Relaxed structures: IrGe4

In IrGe4, one Ge atom in 24 (site 2 of 3) was replaced by Na, Ta or Re. All runs used one cell of 30 atoms, in which the atoms and the lattice relaxed.

IrGe4 (P3121), relaxed in r2SCAN+D3(BJ):
{"group": "P3_121", "cell": {"a": 6.203, "c": 7.767}, "sites": [["Ge", "3a", 0, 0.3841, "2/3"], ["Ge", "3a", 0, 0.9242, "2/3"], ["Ge", "6c", 0.2192, 0.7378, 0.8828], ["Ir", "3b", 0, 0.6831, "1/6"]]}

Na substituting for Ge (site 2 of 3) in IrGe4 (P3121), 1 in 24, relaxed in r2SCAN:
30
Lattice="6.2575 0 0 -3.1288 5.4274 -0.0257 0 -0.0747 15.7334" pbc="T T T"
Ge 2.353 1.203 0.346
Ge -1.891 3.374 1.249
Ge -0.211 0.413 1.284
Ge 0.968 4.026 2.197
Ir 2.019 0.038 2.557
Ge 4.063 1.488 2.978
Ge 1.29 2.119 3.898
Ge 2.817 5.085 3.858
Ge -1.188 4.172 4.673
Ir -0.853 1.777 5.138
Ge 3.051 2.685 5.7
Ge 0.442 -0.031 6.556
Na 3.72 -0.031 6.556
Ge -0.077 2.68 7.386
Ir 2.276 3.588 7.947
Ge 1.941 1.193 8.412
Ge 5.946 0.28 9.227
Ge -1.838 3.247 9.188
Ge 0.934 3.877 10.108
Ir -1.11 5.327 10.528
Ge 4.096 1.339 10.889
Ge 1.238 1.991 11.837
Ge 2.918 4.952 11.802
Ge -0.776 4.162 12.739
Ir -0.959 1.646 13.113
Ge 3.032 2.74 13.5
Ge 0.502 -0.068 14.422
Ge 3.898 -0.068 14.422
Ge -0.096 2.551 15.319
Ir 2.169 3.644 15.706

Na substituting for Ge (site 2 of 3) in IrGe4 (P3121), 1 in 24, relaxed in PBEsol:
30
Lattice="6.2145 0 0 -3.1073 5.4025 -0.0258 0 -0.0748 15.7013" pbc="T T T"
Ge 2.35 1.206 0.363
Ge -1.894 3.369 1.249
Ge -0.244 0.453 1.286
Ge 0.936 3.986 2.171
Ir 1.988 0.03 2.554
Ge 4.028 1.486 2.988
Ge 1.274 2.087 3.878
Ge 2.779 4.995 3.864
Ge -1.125 4.139 4.655
Ir -0.839 1.742 5.134
Ge 3.03 2.675 5.688
Ge 0.486 -0.031 6.542
Na 3.708 -0.031 6.542
Ge -0.077 2.666 7.371
Ir 2.269 3.598 7.925
Ge 1.983 1.201 8.404
Ge 5.887 0.346 9.194
Ge -1.833 3.253 9.181
Ge 0.92 3.854 10.071
Ir -1.119 5.31 10.505
Ge 4.043 1.354 10.887
Ge 1.214 1.971 11.81
Ge 2.863 4.887 11.773
Ge -0.757 4.134 12.695
Ir -0.953 1.629 13.087
Ge 3.002 2.709 13.487
Ge 0.541 -0.069 14.393
Ge 3.883 -0.069 14.393
Ge -0.105 2.557 15.273
Ir 2.155 3.636 15.673

Na substituting for Ge (site 2 of 3) in IrGe4 (P3121), 1 in 24, relaxed in r2SCAN+D3(BJ):
30
Lattice="6.2175 0 0 -3.1087 5.399 -0.0219 0 -0.0636 15.6634" pbc="T T T"
Ge 2.335 1.193 0.346
Ge -1.883 3.353 1.247
Ge -0.221 0.417 1.281
Ge 0.957 3.999 2.191
Ir 1.999 0.033 2.548
Ge 4.04 1.476 2.965
Ge 1.284 2.102 3.878
Ge 2.796 5.034 3.854
Ge -1.16 4.153 4.668
Ir -0.844 1.757 5.12
Ge 3.03 2.678 5.67
Ge 0.461 -0.026 6.526
Na 3.702 -0.026 6.526
Ge -0.078 2.668 7.361
Ir 2.265 3.589 7.911
Ge 1.949 1.193 8.363
Ge 5.905 0.312 9.177
Ge -1.824 3.243 9.153
Ge 0.931 3.87 10.066
Ir -1.11 5.313 10.483
Ge 4.066 1.347 10.84
Ge 1.226 1.993 11.784
Ge 2.887 4.929 11.75
Ge -0.773 4.153 12.685
Ir -0.957 1.647 13.056
Ge 3.006 2.735 13.441
Ge 0.505 -0.058 14.358
Ge 3.869 -0.058 14.358
Ge -0.102 2.548 15.254
Ir 2.152 3.635 15.638

Na substituting for Ge (site 2 of 3) in IrGe4 (P3121), 1 in 24, relaxed in HSE06:
30
Lattice="6.2593 0 0 -3.1297 5.4047 -0.0287 0 -0.0831 15.6869" pbc="T T T"
Ge 2.383 1.203 0.357
Ge -1.885 3.37 1.241
Ge -0.197 0.419 1.273
Ge 0.961 4.008 2.171
Ir 2.033 0.049 2.548
Ge 4.042 1.501 2.993
Ge 2.819 5.074 3.83
Ge 1.272 2.116 3.892
Ge -1.202 4.146 4.632
Ir -0.867 1.773 5.126
Ge 3.041 2.651 5.694
Ge 0.428 -0.035 6.536
Na 3.72 -0.035 6.536
Ge -0.089 2.684 7.35
Ir 2.263 3.563 7.918
Ge 1.927 1.189 8.412
Ge 5.948 0.261 9.214
Ge -1.857 3.22 9.152
Ge 0.912 3.834 10.05
Ir -1.097 5.286 10.496
Ge 4.09 1.327 10.873
Ge 1.245 1.966 11.803
Ge 2.933 4.917 11.771
Ge -0.747 4.132 12.687
Ir -0.954 1.635 13.074
Ge 3.04 2.704 13.471
Ge 0.519 -0.076 14.38
Ge 3.92 -0.076 14.38
Ge -0.09 2.548 15.26
Ir 2.176 3.617 15.657

Na substituting for Ge (site 2 of 3) in IrGe4 (P3121), 1 in 24, relaxed in HISS:
30
Lattice="6.244 0 0 -3.122 5.3804 -0.03 0 -0.0872 15.5912" pbc="T T T"
Ge 2.383 1.193 0.344
Ge -1.87 3.351 1.231
Ge -0.169 0.4 1.254
Ge 0.977 4.003 2.168
Ir 2.044 0.057 2.53
Ge 4.026 1.506 2.972
Ge 2.823 5.099 3.783
Ge 1.272 2.125 3.875
Ge -1.245 4.135 4.601
Ir -0.874 1.782 5.092
Ge 3.029 2.63 5.662
Ge 0.394 -0.036 6.496
Na 3.698 -0.036 6.496
Ge -0.093 2.677 7.3
Ir 2.248 3.526 7.87
Ge 1.877 1.172 8.361
Ge -1.85 3.183 9.088
Ge 5.945 0.209 9.179
Ge 0.904 3.801 9.99
Ir -1.077 5.251 10.432
Ge 4.099 1.305 10.795
Ge 1.252 1.957 11.731
Ge 2.953 4.907 11.709
Ge -0.738 4.115 12.619
Ir -0.95 1.632 12.995
Ge 3.036 2.693 13.378
Ge 0.5 -0.08 14.292
Ge 3.91 -0.08 14.292
Ge -0.086 2.527 15.176
Ir 2.172 3.589 15.559

Ta substituting for Ge (site 2 of 3) in IrGe4 (P3121), 1 in 24, relaxed in r2SCAN:
30
Lattice="6.1736 0 0 -3.0868 5.4023 0.0394 0 0.1147 15.7536" pbc="T T T"
Ge 2.289 1.169 0.383
Ge 5.923 0.397 1.297
Ge 4.273 3.313 1.318
Ge 0.944 3.97 2.245
Ir -1.14 5.37 2.62
Ge 4.022 1.378 3.001
Ge 1.217 2.03 3.917
Ge 2.846 4.91 3.969
Ge -0.784 4.117 4.786
Ir 5.218 1.616 5.264
Ge 2.94 2.761 5.71
Ge 0.613 0.048 6.564
Ta 3.6 0.048 6.564
Ge -0.146 2.737 7.457
Ir 2.131 3.881 7.904
Ge 2.303 1.381 8.381
Ge -0.241 0.588 9.199
Ge -1.87 3.468 9.25
Ge 0.936 4.12 10.166
Ir 1.946 0.127 10.547
Ge 4.031 1.528 10.922
Ge 1.187 2.185 11.849
Ge 2.836 5.101 11.871
Ge -0.797 4.329 12.784
Ir -0.98 1.824 13.149
Ge 2.946 2.924 13.544
Ge 0.468 0.105 14.441
Ge 3.798 0.105 14.441
Ge -0.14 2.689 15.377
Ir 2.107 3.789 15.772

Ta substituting for Ge (site 2 of 3) in IrGe4 (P3121), 1 in 24, relaxed in PBEsol:
30
Lattice="6.1357 0 0 -3.0678 5.3734 0.0414 0 0.1201 15.7261" pbc="T T T"
Ge 2.295 1.167 0.396
Ge 5.86 0.432 1.296
Ge 4.238 3.308 1.321
Ge 0.917 3.937 2.223
Ir -1.147 5.345 2.616
Ge 3.978 1.388 3.023
Ge 1.204 2.006 3.91
Ge 2.805 4.842 3.974
Ge -0.747 4.097 4.763
Ir 5.196 1.605 5.257
Ge 2.914 2.72 5.727
Ge 0.659 0.05 6.553
Ta 3.597 0.05 6.553
Ge -0.153 2.754 7.419
Ir 2.128 3.869 7.889
Ge 2.321 1.376 8.384
Ge -0.263 0.632 9.172
Ge -1.864 3.467 9.237
Ge 0.91 4.086 10.123
Ir 1.921 0.128 10.53
Ge 3.984 1.537 10.923
Ge 1.171 2.165 11.825
Ge 2.792 5.042 11.85
Ge -0.773 4.306 12.75
Ir -0.969 1.812 13.127
Ge 2.921 2.892 13.536
Ge 0.515 0.11 14.416
Ge 3.792 0.11 14.416
Ge -0.147 2.702 15.336
Ir 2.099 3.782 15.745

Ta substituting for Ge (site 2 of 3) in IrGe4 (P3121), 1 in 24, relaxed in r2SCAN+D3(BJ):
30
Lattice="6.1412 0 0 -3.0706 5.3747 0.0382 0 0.1112 15.682" pbc="T T T"
Ge 2.278 1.161 0.378
Ge 5.886 0.404 1.291
Ge 4.251 3.296 1.311
Ge 0.939 3.947 2.237
Ir -1.137 5.343 2.606
Ge 4.002 1.373 2.986
Ge 1.212 2.02 3.899
Ge 2.825 4.875 3.951
Ge -0.779 4.093 4.76
Ir 5.194 1.607 5.237
Ge 2.923 2.743 5.685
Ge 0.621 0.046 6.534
Ta 3.578 0.046 6.534
Ge -0.147 2.724 7.422
Ir 2.124 3.861 7.869
Ge 2.291 1.374 8.347
Ge -0.245 0.593 9.156
Ge -1.858 3.448 9.208
Ge 0.931 4.094 10.121
Ir 1.934 0.124 10.5
Ge 4.01 1.52 10.87
Ge 1.18 2.171 11.796
Ge 2.815 5.064 11.816
Ge -0.792 4.307 12.729
Ir -0.974 1.81 13.089
Ge 2.928 2.903 13.482
Ge 0.476 0.102 14.375
Ge 3.779 0.102 14.375
Ge -0.142 2.676 15.307
Ir 2.097 3.768 15.7

Ta substituting for Ge (site 2 of 3) in IrGe4 (P3121), 1 in 24, relaxed in HSE06:
30
Lattice="6.1516 0 0 -3.0758 5.3889 0.0394 0 0.1147 15.7085" pbc="T T T"
Ge 2.292 1.167 0.394
Ge 5.897 0.402 1.292
Ge 4.253 3.312 1.317
Ge 0.931 3.947 2.227
Ir -1.134 5.356 2.615
Ge 3.999 1.383 3.01
Ge 1.205 2.013 3.906
Ge 2.828 4.884 3.955
Ge -0.764 4.101 4.757
Ir 5.202 1.615 5.252
Ge 2.929 2.761 5.697
Ge 0.622 0.048 6.545
Ta 3.599 0.048 6.545
Ge -0.147 2.723 7.433
Ir 2.126 3.869 7.877
Ge 2.311 1.384 8.373
Ge -0.248 0.601 9.175
Ge -1.87 3.471 9.224
Ge 0.923 4.102 10.12
Ir 1.942 0.128 10.515
Ge 4.006 1.537 10.903
Ge 1.178 2.172 11.813
Ge 2.821 5.082 11.838
Ge -0.783 4.318 12.735
Ir -0.978 1.823 13.111
Ge 2.93 2.898 13.519
Ge 0.476 0.105 14.399
Ge 3.792 0.105 14.399
Ge -0.146 2.701 15.319
Ir 2.098 3.776 15.727

Ta substituting for Ge (site 2 of 3) in IrGe4 (P3121), 1 in 24, relaxed in HISS:
30
Lattice="6.1203 0 0 -3.0601 5.3721 0.0367 0 0.1073 15.6103" pbc="T T T"
Ge 2.274 1.16 0.384
Ge 5.879 0.382 1.282
Ge 4.237 3.296 1.308
Ge 0.939 3.934 2.225
Ir -1.118 5.338 2.596
Ge 3.99 1.376 2.975
Ge 1.204 2.011 3.88
Ge 2.82 4.888 3.92
Ge -0.779 4.081 4.726
Ir 5.173 1.613 5.217
Ge 2.917 2.77 5.644
Ge 0.598 0.045 6.504
Ta 3.563 0.045 6.504
Ge -0.144 2.692 7.401
Ir 2.113 3.848 7.828
Ge 2.281 1.38 8.319
Ge -0.24 0.574 9.125
Ge -1.856 3.45 9.165
Ge 0.93 4.085 10.07
Ir 1.942 0.124 10.449
Ge 3.999 1.528 10.82
Ge 1.177 2.166 11.737
Ge 2.819 5.079 11.763
Ge -0.786 4.301 12.661
Ir -0.975 1.817 13.028
Ge 2.915 2.891 13.425
Ge 0.449 0.098 14.309
Ge 3.763 0.098 14.309
Ge -0.145 2.677 15.231
Ir 2.085 3.752 15.628

Re substituting for Ge (site 2 of 3) in IrGe4 (P3121), 1 in 24, relaxed in r2SCAN:
30
Lattice="6.1666 0 0 -3.0833 5.3466 0.0358 0 0.1038 15.796" pbc="T T T"
Ge 2.301 1.149 0.38
Ge 5.919 0.396 1.317
Ge 4.281 3.275 1.316
Ge 0.945 3.925 2.251
Ir -1.13 5.324 2.611
Ge 4.031 1.373 3.018
Ge 1.221 2.021 3.95
Ge 2.863 4.855 3.998
Ge -0.783 4.101 4.806
Ir 5.222 1.596 5.262
Ge 2.924 2.526 5.84
Ge 0.586 0.043 6.582
Re 3.381 0.043 6.582
Ge -0.159 2.908 7.359
Ir 2.139 3.838 7.937
Ge 2.3 1.332 8.393
Ge -0.221 0.578 9.201
Ge -1.862 3.412 9.249
Ge 0.948 4.06 10.181
Ir 1.953 0.109 10.588
Ge 4.028 1.508 10.948
Ge 1.198 2.158 11.883
Ge 2.836 5.037 11.882
Ge -0.783 4.284 12.819
Ir -0.964 1.797 13.18
Ge 2.956 2.885 13.581
Ge 0.484 0.095 14.48
Ge 3.811 0.095 14.48
Ge -0.127 2.651 15.414
Ir 2.119 3.74 15.815

Re substituting for Ge (site 2 of 3) in IrGe4 (P3121), 1 in 24, relaxed in PBEsol:
30
Lattice="6.1318 0 0 -3.0659 5.3115 0.0451 0 0.1309 15.7688" pbc="T T T"
Ge 2.304 1.14 0.4
Ge 5.854 0.429 1.321
Ge 4.24 3.258 1.327
Ge 0.916 3.879 2.233
Ir -1.145 5.282 2.623
Ge 3.99 1.366 3.046
Ge 1.201 1.981 3.948
Ge 2.819 4.755 4.021
Ge -0.71 4.063 4.779
Ir 5.196 1.567 5.272
Ge 2.914 2.539 5.834
Ge 0.651 0.055 6.57
Re 3.376 0.055 6.57
Ge -0.152 2.881 7.352
Ir 2.131 3.854 7.914
Ge 2.356 1.357 8.406
Ge -0.247 0.666 9.164
Ge -1.865 3.439 9.238
Ge 0.924 4.055 10.14
Ir 1.921 0.138 10.563
Ge 3.982 1.542 10.953
Ge 1.174 2.162 11.859
Ge 2.788 4.991 11.865
Ge -0.761 4.28 12.785
Ir -0.959 1.803 13.161
Ge 2.927 2.875 13.576
Ge 0.53 0.12 14.455
Ge 3.8 0.12 14.455
Ge -0.139 2.676 15.379
Ir 2.106 3.748 15.794

Re substituting for Ge (site 2 of 3) in IrGe4 (P3121), 1 in 24, relaxed in r2SCAN+D3(BJ):
30
Lattice="6.1352 0 0 -3.0676 5.3168 0.0362 0 0.105 15.7281" pbc="T T T"
Ge 2.289 1.14 0.377
Ge 5.882 0.402 1.312
Ge 4.256 3.254 1.311
Ge 0.939 3.9 2.242
Ir -1.13 5.293 2.602
Ge 4.011 1.364 3.004
Ge 1.214 2.009 3.932
Ge 2.843 4.809 3.986
Ge -0.768 4.074 4.781
Ir 5.197 1.581 5.24
Ge 2.909 2.526 5.807
Ge 0.601 0.044 6.553
Re 3.371 0.044 6.553
Ge -0.159 2.878 7.336
Ir 2.129 3.824 7.903
Ge 2.3 1.331 8.362
Ge -0.225 0.596 9.157
Ge -1.853 3.395 9.211
Ge 0.944 4.04 10.139
Ir 1.938 0.111 10.541
Ge 4.006 1.504 10.901
Ge 1.189 2.15 11.832
Ge 2.815 5.002 11.831
Ge -0.778 4.264 12.766
Ir -0.961 1.787 13.124
Ge 2.936 2.87 13.522
Ge 0.489 0.096 14.417
Ge 3.789 0.096 14.417
Ge -0.132 2.639 15.349
Ir 2.107 3.722 15.748

Re substituting for Ge (site 2 of 3) in IrGe4 (P3121), 1 in 24, relaxed in HSE06:
30
Lattice="6.1429 0 0 -3.0714 5.3256 0.0382 0 0.1107 15.7646" pbc="T T T"
Ge 2.305 1.145 0.397
Ge 5.891 0.401 1.311
Ge 4.257 3.265 1.315
Ge 0.929 3.895 2.233
Ir -1.127 5.3 2.611
Ge 4.004 1.372 3.034
Ge 1.214 2.001 3.943
Ge 2.841 4.816 3.99
Ge -0.757 4.083 4.786
Ir 5.209 1.586 5.255
Ge 2.919 2.53 5.835
Ge 0.609 0.046 6.569
Re 3.373 0.046 6.569
Ge -0.152 2.888 7.34
Ir 2.137 3.832 7.921
Ge 2.315 1.335 8.389
Ge -0.23 0.602 9.185
Ge -1.857 3.417 9.232
Ge 0.933 4.046 10.142
Ir 1.944 0.118 10.564
Ge 4 1.522 10.942
Ge 1.186 2.153 11.86
Ge 2.82 5.017 11.864
Ge -0.766 4.273 12.778
Ir -0.966 1.801 13.155
Ge 2.934 2.864 13.57
Ge 0.484 0.101 14.451
Ge 3.798 0.101 14.451
Ge -0.137 2.664 15.37
Ir 2.105 3.728 15.785

Re substituting for Ge (site 2 of 3) in IrGe4 (P3121), 1 in 24, relaxed in HISS:
30
Lattice="6.109 0 0 -3.0545 5.3255 0.0278 0 0.081 15.6399" pbc="T T T"
Ge 2.29 1.151 0.38
Ge 5.88 0.385 1.292
Ge -1.863 3.273 1.301
Ge 0.939 3.905 2.227
Ir -1.102 5.314 2.578
Ge 3.992 1.385 2.984
Ge 1.209 2.018 3.908
Ge 2.841 4.868 3.929
Ge -0.792 4.089 4.754
Ir 5.162 1.602 5.203
Ge 2.88 2.505 5.786
Ge 0.574 0.034 6.517
Re 3.39 0.034 6.517
Ge -0.174 2.888 7.275
Ir 2.108 3.791 7.858
Ge 2.262 1.304 8.307
Ge -0.214 0.525 9.132
Ge -1.846 3.374 9.153
Ge 0.938 4.008 10.077
Ir 1.953 0.079 10.483
Ge 3.994 1.488 10.834
Ge 1.192 2.12 11.76
Ge 2.826 5.008 11.769
Ge -0.764 4.242 12.681
Ir -0.961 1.78 13.045
Ge 2.918 2.842 13.449
Ge 0.457 0.074 14.337
Ge 3.772 0.074 14.337
Ge -0.136 2.632 15.252
Ir 2.093 3.694 15.656
